Relaxed structures: Ti2CN

Films of Ti2CN with (11-20) faces were cut to different thicknesses. Each has the bulk's composition, and bare surfaces. Indices refer to the conventional cell of the ordered crystal (R-3m). On the cubic axes of the simpler crystal in which C and N aren't told apart, (11-20) is of the type {110}. The in-plane lattice was held at the bulk's, and all atoms relaxed.

The (11-20) surface of Ti2CN (R-3m), 4.5 Å film, relaxed in PBEsol (Quantum ESPRESSO):
12
Lattice="5.2112 -0.0001 0 -1.7289 4.9032 0 0 0 16.0028" pbc="T T F"
C -0.864 2.452 6.434
N 2.606 0 6.564
Ti 0.928 1.202 6.627
Ti 2.554 3.701 6.627
C 0 0 8.001
Ti 3.489 1.242 8.001
N 1.741 2.452 8.001
Ti -0.006 3.661 8.001
N 2.606 0 9.439
Ti 0.928 1.202 9.375
Ti 2.554 3.701 9.375
C -0.864 2.452 9.569

The (11-20) surface of Ti2CN (R-3m), 6.0 Å film, relaxed in PBEsol (Quantum ESPRESSO):
16
Lattice="5.2112 -0.0001 0 -1.7289 4.9032 0 0 0 17.5042" pbc="T T F"
C -0.864 2.452 6.479
N 2.606 0 6.577
Ti 0.914 1.218 6.67
Ti 2.568 3.685 6.67
Ti 3.485 1.234 7.899
Ti -0.002 3.669 7.899
C 0 0 7.951
N 1.741 2.452 7.959
N 2.606 0 9.545
Ti 0.862 1.217 9.605
C -0.864 2.452 9.553
Ti 2.62 3.686 9.605
Ti 3.432 1.234 10.834
Ti 0.05 3.669 10.834
N 1.741 2.452 10.928
C 0 0 11.025

The (11-20) surface of Ti2CN (R-3m), 7.5 Å film, relaxed in PBEsol (Quantum ESPRESSO):
20
Lattice="5.2112 -0.0001 0 -1.7289 4.9032 0 0 0 19.0056" pbc="T T F"
C -0.864 2.452 6.47
N 2.606 0 6.586
Ti 0.921 1.209 6.657
Ti 2.561 3.694 6.657
Ti 3.492 1.242 7.95
Ti -0.009 3.661 7.95
C 0 0 7.961
N 1.741 2.452 7.966
N 2.606 0 9.503
Ti 0.874 1.224 9.503
C -0.864 2.452 9.503
Ti 2.609 3.679 9.503
C 0 0 11.045
N 1.741 2.452 11.04
Ti 3.492 1.242 11.056
Ti -0.009 3.661 11.056
Ti 0.921 1.209 12.349
Ti 2.561 3.694 12.349
N 2.606 0 12.419
C -0.864 2.452 12.536

The (11-20) surface of Ti2CN (R-3m), 9.0 Å film, relaxed in PBEsol (Quantum ESPRESSO):
24
Lattice="5.2112 -0.0001 0 -1.7289 4.9032 0 0 0 20.5071" pbc="T T F"
C -0.864 2.452 6.465
N 2.606 0 6.588
Ti 0.919 1.21 6.644
Ti 2.563 3.693 6.644
Ti 3.49 1.244 7.939
Ti -0.008 3.659 7.939
C 0 0 7.961
N 1.741 2.452 7.958
N 2.606 0 9.517
Ti 0.867 1.222 9.532
C -0.864 2.452 9.506
Ti 2.615 3.681 9.532
C 0 0 11.001
Ti 3.48 1.23 10.975
N 1.741 2.452 10.99
Ti 0.002 3.673 10.975
N 2.606 0 12.549
C -0.864 2.452 12.546
Ti 0.857 1.208 12.568
Ti 2.626 3.695 12.568
Ti 3.428 1.241 13.863
N 1.741 2.452 13.92
Ti 0.054 3.662 13.863
C 0 0 14.042
